Au2TiMoO6 (P4/mmm)

Au2TiMoO6 was built from Ag2TiMoO6 (P4/mmm; itself made from AgNbO3 by substitution) by replacing Ag by Au.

Method
Structure relaxed by PBE in our DFT code. Relaxed separately: PBEsol+U (VASP; U = 4.2 eV on Ti d, U = 4 eV on Cu d, U = 3.5 eV on Mo d), the machine-learned potential CHGNet 0.3.0 and r2SCAN (our DFT code).

Computing times, on virtual CPUs of a shared Intel Xeon (Granite Rapids) server
Method | k-points | One run
PBE (our DFT code) | 8×8×4 | 42 s on 1 CPU
PBEsol+U (VASP) | 8×8×4 | not given
r2SCAN (our DFT code) | 8×8×4 | 2.5 min on 2 CPUs
CHGNet 0.3.0 | n/a | under 1 s on 1 CPU
One run is the wall time to compute the 10-atom cell from scratch, at fixed geometry with those k-points, plus any analysis of its bands, orbitals and charges, which differs between methods.

A machine-learned potential finds that this structure, once disturbed, distorts and gains at least 177 meV per atom.

Structure
The crystal is tetragonal, P4/mmm (No. 123), with a = 3.917 Å, c = 7.898 Å. Its sites are O 2g (0, 0, 0.260), 2f (0, 1/2, 0), 2e (0, 1/2, 1/2); Ti 1a (0, 0, 0); Mo 1b (0, 0, 1/2); Au 2h (1/2, 1/2, 0.217).

Properties
Property | Method and value
Formation energy (eV/atom) | PBE gives −1.254, r2SCAN gives −1.439
Volume per atom (Å³) | PBE gives 12.12, PBEsol+U gives 11.87, CHGNet 0.3.0 gives 12.35, r2SCAN gives 11.80
Bulk modulus (GPa) | PBE gives 180
Shear modulus (GPa) | PBE gives 48
Debye temperature from elasticity (K) | PBE gives 344
Highest phonon at Γ (cm⁻¹) | PBE gives 709, CHGNet 0.3.0 gives 615

It has no band gap in PBE, and the states at the Fermi level are mainly Au d and O p.

Stability
At 0 K, PBE finds it unstable, with imaginary vibration at the zone centre (down to 231i cm⁻¹).